Computed properties of Mg2BeS2Te (Cmc21)

This crystal was built from Mg2ZnS2Se (Cmc21) by replacing Se by Te, then replacing Zn by Be.

Structure relaxed by HSE06 in the program VASP. Also run on that structure: the hybrid CAM-B3LYP (VASP). Relaxed separately: the machine-learned potential PET-OMat-S and PBEsol (VASP).

Computing times, on virtual CPUs of a shared AMD EPYC server
Method | k-points | One run
HSE06 (VASP) | 3×3×3 | 5.8 min on 6 CPUs
PBEsol (VASP) | 4×4×4 | 1.9 min on 1 CPU
r2SCAN (VASP) | 4×4×4 | 4.3 min on 2 CPUs
CAM-B3LYP (VASP) | 2×2×2 | 3 min on 2 CPUs
PET-OMat-S | n/a | under 1 s on 1 CPU
One run is the wall time to compute the 12-atom cell from scratch, at fixed geometry with those k-points, plus any analysis of its bands, orbitals and charges, which differs between methods. Semilocal runs correct the energies, forces and stresses of HSE06 (VASP) for a coarse k-mesh, and a single run's time leaves them out.

Spin-orbit coupling is left out of the properties listed below, though the crystal holds Te. The formation energy's elemental references include the S8 molecule. CAM-B3LYP is a long-range-corrected hybrid that was made for molecules, and leaves out a solid's screening. CAM-B3LYP typically makes a semiconductor's gap 2.5 eV too wide. The HSE06 k-mesh is coarse, which can put its gap about 0.05 eV off.

data_Mg2BeS2Te
_symmetry_space_group_name_H-M 'Cmc21'
_symmetry_Int_Tables_number 36
_cell_length_a 11.65
_cell_length_b 7.013
_cell_length_c 6.603
_cell_angle_alpha 90
_cell_angle_beta 90
_cell_angle_gamma 90
loop_
_atom_site_label
_atom_site_fract_x
_atom_site_fract_y
_atom_site_fract_z
Mg1 0.1761 0.1549 0.4871
S1 0.1543 0.1728 0.116
Be1 0 0.3086 0.0332
Te1 0 0.6388 0.1633

Mg has 3 S at 2.46 to 2.47 and 1 Te at 2.77 Å; Be has 2 S at 2.11 and 2 Te at 2.47 Å.

At 0 K, PET-OMat-S finds no imaginary vibration at the zone centre.

Property | Method and value
Band gap (eV) | HSE06 gives 3.95, CAM-B3LYP gives 6.77, PBEsol gives 2.93
Formation energy (eV/atom) | HSE06 gives −1.182, PET-OMat-S gives −1.062, PBEsol gives −1.051
Volume per atom (Å³) | HSE06 gives 22.48, PET-OMat-S gives 22.91, PBEsol gives 22.33
Bulk modulus (GPa) | PET-OMat-S gives 55
Harmonic-mean electron mass (m_e) | PBEsol gives 0.229
Harmonic-mean hole mass (m_e) | PBEsol gives 0.59

In HSE06 the gap is direct; the valence edge is mainly Te p and S p; the conduction edge is mainly S s and Mg s.